Computed properties of TiNbRuAl2 (I4mm)

TiNbRuAl2 was derived from TiWRuAl2 (I4mm; itself made from Ru2Al3 by substitution) by replacing W by Nb.

VASP relaxed the cell in r2SCAN, with PBE PAW potentials (Al, Ti_sv, Nb_sv, Ru_pv), a 450 eV cutoff, Gaussian smearing of 0.1 eV. A copy was also relaxed with PBEsol (Quantum ESPRESSO) and the machine-learned potential PET-OMat-S.

Computing times, on virtual CPUs of a shared Intel Xeon server
Method | k-points | One run
r2SCAN (VASP) | 11×11×11 | not given
PBEsol (Quantum ESPRESSO) | 11×11×11 | 2.2 min on 6 CPUs
PET-OMat-S | n/a | under 1 s on 1 CPU
One run is the wall time to compute the 5-atom cell from scratch, at fixed geometry with those k-points, plus any analysis of its bands, orbitals and charges, which differs between methods.

The density of states is a broadened average over interpolated bands, and can be 20% or more from the value at the Fermi level itself.

The crystal is tetragonal (I4mm). Its primitive cell in JSON:
{"lattice_angstrom": [[3.0887, 0.0, 0.0], [0.0, 0.0, -3.0887], [1.5443, 8.1033, 1.5443]], "species": ["Al", "Al", "Ti", "Ru", "Nb"], "fractional": [[0.8089, 0.1911, 0.3823], [0.211, 0.789, 0.578], [0.9844, 0.0156, 0.0312], [0.392, 0.608, 0.216], [0.6037, 0.3963, 0.7925]]}

Method | Formation energy (eV/atom) | Volume per atom (Å³) | Bulk modulus (GPa) | Density of states at E_F (states/eV per atom)
r2SCAN | −0.460 | 15.46 | n/a | 0.63
PBEsol | −0.386 | 15.23 | n/a | 0.73
PET-OMat-S | −0.402 | 15.73 | 149 | n/a

It has no band gap in r2SCAN, and the states at the Fermi level are mainly Nb d and Ti d.

At 0 K, PET-OMat-S finds no imaginary vibration in a supercell of 80 atoms.